Relaxed structures: VPd2Au2

Films of VPd2Au2 with (110) faces were cut to different thicknesses. Each has the bulk's composition, and bare surfaces. Indices refer to the conventional cell of the ordered crystal (I4/mmm). The in-plane lattice was held at the bulk's, and all atoms relaxed.

VPd2Au2 (I4/mmm), relaxed in r2SCAN+SOC:
{"group": "I4/mmm", "cell": {"a": 2.783, "c": 20.009}, "sites": [["Au", "4e", 0, 0, 0.1951], ["Pd", "4e", 0, 0, 0.4115], ["V", "2a", 0, 0, 0]]}

The (110) surface of VPd2Au2 (I4/mmm), 3.9 Å film, relaxed in r2SCAN:
10
Lattice="10.1888 0.0115 0 -0.7691 3.8719 0 0 0 14.9606" pbc="T T F"
Pd 1.798 0.357 6.541
Au 5.932 1.178 6.457
Au 3.488 2.705 6.457
Pd 7.622 3.526 6.541
V -0.385 1.936 6.756
V 0 0 8.205
Pd 8.006 1.59 8.419
Pd 1.414 2.293 8.419
Au 3.872 0.769 8.504
Au 5.548 3.114 8.504

The (110) surface of VPd2Au2 (I4/mmm), 3.9 Å film, relaxed in PBEsol:
10
Lattice="10.0632 0.0001 0 -0.764 3.846 0 0 0 14.9606" pbc="T T F"
Au 5.857 1.163 6.469
Au 3.443 2.683 6.469
Pd 1.784 0.354 6.551
Pd 7.515 3.492 6.551
V -0.382 1.923 6.743
V 0 0 8.218
Pd 7.897 1.569 8.41
Pd 1.402 2.277 8.41
Au 3.825 0.76 8.492
Au 5.475 3.086 8.492

The (110) surface of VPd2Au2 (I4/mmm), 3.9 Å film, relaxed in r2SCAN+SOC:
10
Lattice="10.1928 0.0176 0 -0.7671 3.8616 0 0 0 14.9606" pbc="T T F"
Pd 1.81 0.36 6.543
Au 5.926 1.177 6.467
Au 3.499 2.702 6.467
Pd 7.615 3.52 6.543
V -0.384 1.931 6.761
V 0 0 8.2
Pd 7.999 1.589 8.417
Pd 1.427 2.29 8.417
Au 3.883 0.771 8.494
Au 5.543 3.108 8.494

The (110) surface of VPd2Au2 (I4/mmm), 5.9 Å film, relaxed in r2SCAN:
15
Lattice="10.1888 0.0115 0 -0.7691 3.8719 0 0 0 16.9211" pbc="T T F"
Au 5.963 1.184 6.439
Au 3.457 2.699 6.439
Pd 1.649 0.328 6.474
Pd 7.771 3.556 6.474
V -0.385 1.936 6.794
V 0 0 8.461
Au 3.813 0.757 8.461
Pd 7.977 1.585 8.461
Pd 1.443 2.299 8.461
Au 5.606 3.126 8.461
V -0.385 1.936 10.127
Pd 1.649 0.328 10.447
Pd 7.771 3.556 10.447
Au 5.963 1.184 10.482
Au 3.457 2.699 10.482

The (110) surface of VPd2Au2 (I4/mmm), 5.9 Å film, relaxed in PBEsol:
15
Lattice="10.0632 0.0001 0 -0.764 3.846 0 0 0 16.9211" pbc="T T F"
Au 5.884 1.169 6.444
Au 3.415 2.677 6.444
Pd 1.682 0.334 6.519
Pd 7.617 3.512 6.519
V -0.382 1.923 6.777
V 0 0 8.461
Au 3.797 0.754 8.461
Pd 7.872 1.564 8.461
Pd 1.427 2.282 8.461
Au 5.502 3.092 8.461
V -0.382 1.923 10.144
Pd 1.682 0.334 10.402
Pd 7.617 3.512 10.402
Au 5.884 1.169 10.477
Au 3.415 2.677 10.477

The (110) surface of VPd2Au2 (I4/mmm), 5.9 Å film, relaxed in r2SCAN+SOC:
15
Lattice="10.1928 0.0176 0 -0.7671 3.8616 0 0 0 16.9211" pbc="T T F"
Pd 1.667 0.331 6.483
Au 5.949 1.182 6.451
Au 3.477 2.698 6.451
Pd 7.758 3.548 6.483
V -0.384 1.931 6.797
V 0 0 8.461
Au 3.821 0.759 8.461
Pd 7.974 1.584 8.461
Pd 1.452 2.295 8.461
Au 5.605 3.12 8.461
V -0.384 1.931 10.125
Pd 1.667 0.331 10.438
Pd 7.758 3.548 10.438
Au 5.949 1.182 10.47
Au 3.477 2.698 10.47

The (110) surface of VPd2Au2 (I4/mmm), 7.8 Å film, relaxed in r2SCAN:
20
Lattice="10.1888 0.0115 0 -0.7691 3.8719 0 0 0 18.8817" pbc="T T F"
Au 6.005 1.193 6.343
Au 3.414 2.691 6.343
Pd 1.594 0.317 6.539
Pd 7.826 3.567 6.539
V -0.385 1.936 6.97
Au 3.886 0.772 8.359
Au 5.533 3.111 8.359
Pd 7.913 1.572 8.46
Pd 1.507 2.312 8.46
V 0 0 8.611
V -0.385 1.936 10.27
Pd 1.891 0.376 10.421
Pd 7.528 3.508 10.421
Au 5.918 1.176 10.522
Au 3.502 2.708 10.522
V 0 0 11.912
Pd 8.21 1.631 12.343
Pd 1.209 2.253 12.343
Au 3.799 0.755 12.539
Au 5.621 3.129 12.539

The (110) surface of VPd2Au2 (I4/mmm), 7.8 Å film, relaxed in PBEsol:
20
Lattice="10.0632 0.0001 0 -0.764 3.846 0 0 0 18.8817" pbc="T T F"
Au 5.911 1.174 6.377
Au 3.388 2.672 6.377
Pd 1.628 0.323 6.568
Pd 7.671 3.523 6.568
V -0.382 1.923 6.921
Au 3.835 0.762 8.381
Au 5.464 3.084 8.381
Pd 7.833 1.556 8.47
Pd 1.466 2.29 8.47
V 0 0 8.588
V -0.382 1.923 10.293
Pd 1.848 0.367 10.412
Pd 7.451 3.479 10.412
Au 5.846 1.161 10.501
Au 3.453 2.685 10.501
V 0 0 11.961
Pd 8.053 1.6 12.314
Pd 1.246 2.246 12.314
Au 3.77 0.749 12.505
Au 5.529 3.097 12.505

The (110) surface of VPd2Au2 (I4/mmm), 7.8 Å film, relaxed in r2SCAN+SOC:
20
Lattice="10.1928 0.0176 0 -0.7671 3.8616 0 0 0 18.8817" pbc="T T F"
Au 5.981 1.188 6.366
Au 3.445 2.691 6.366
Pd 1.617 0.321 6.542
Pd 7.809 3.558 6.542
V -0.384 1.931 6.957
Au 3.886 0.772 8.371
Au 5.54 3.107 8.371
Pd 7.921 1.573 8.46
Pd 1.505 2.306 8.46
V 0 0 8.602
V -0.384 1.931 10.28
Pd 1.888 0.375 10.421
Pd 7.537 3.504 10.421
Au 5.923 1.177 10.511
Au 3.503 2.703 10.511
V 0 0 11.924
Pd 8.193 1.627 12.339
Pd 1.233 2.252 12.339
Au 3.828 0.76 12.516
Au 5.597 3.119 12.516
